NbRuAs (F-43m)

This crystal was derived from NbRuSb (F-43m) by replacing Sb by As.

Method
We optimised the atoms and lattice with plane-wave r2SCAN in VASP, keeping the symmetry. For comparison we relaxed it with the hybrid HSE06 (VASP) and PBEsol (Quantum ESPRESSO).

Computing times, on virtual CPUs of a shared Intel Xeon server
Method | k-points | One run
r2SCAN (VASP) | 8×8×8 | not given
PBEsol (Quantum ESPRESSO) | 8×8×8 | 59 s on 1 CPU
SCAN (GPAW) | 8×8×8 | not given
r2SCANh (VASP) | 4×4×4 | not given
HSE06 (VASP) | 4×4×4 | not given
RPA@r2SCAN (VASP) | n/a | not given
One run is the wall time to compute the 3-atom cell from scratch, at fixed geometry with those k-points, plus any analysis of its bands, orbitals and charges, which differs between methods. Semilocal runs correct the energies, forces and stresses of r2SCANh (VASP) and HSE06 (VASP) for a coarse k-mesh, and a single run's time leaves them out. The RPA's time for a cell covers about twenty starts of its program, on the primitive cell and several k-meshes, which count as one run.

A mobility here is the drift mobility that phonons alone allow, with no impurities, defects or alloy disorder; a Hall mobility can be 0.6 to 2 times that. It is from the Boltzmann equation at the r2SCAN geometry, with bands fitted to a separate HSE06 run and spin–orbit coupling added. The phonons and couplings are PBEsol's, as the program for them takes no meta-GGA. The phonons are adjusted to match the speeds of sound and zone-centre vibrations of r2SCAN (VASP), and PBEsol's permittivity is lowered by a rule tuned to measured ones. In tests with r2SCAN the mobility was 0.7 to 1.2 times the highest measured one for the purest crystals (Si, Ge, GaAs and InP). Across 33 crystals this ratio was typically 1.3, as it was with PBEsol, and between 0.8 and 5 in four cases out of five. A change of under about 10% can be numerical. The HSE06 k-mesh is coarse, which can put its gap about 0.05 eV off.

Properties
Method | Band gap (eV) | Formation energy (eV/atom) | Volume per atom (Å³) | Electron mobility at 300 K (mean over directions), in cm²/(V s)
r2SCAN | 0.56 | −0.606 | 17.44 | 544
HSE06 | 1.05 | −0.743 | 17.09 | n/a
PBEsol | 0.28 | −0.481 | 17.14 | n/a

In r2SCAN the gap is indirect; the valence edge is mainly Ru d and Nb d; the conduction edge is mainly Nb d.

Stability
At 0 K, r2SCAN finds no imaginary vibration at the zone centre. The RPA's numerical error is about 5 meV per atom in a crystal with a clear gap and 15 in one without, or at times three times that, so it doesn't resolve smaller differences. In RPA@r2SCAN (VASP), at the r2SCAN geometry, this crystal's formation energy from the elements is −0.526 eV/atom.

Structure
Cubic, F-43m (No. 216), with a = 5.937 Å
Nb 4a (0, 0, 0)
Ru 4c (1/4, 1/4, 1/4)
As 4b (0, 0, 1/2)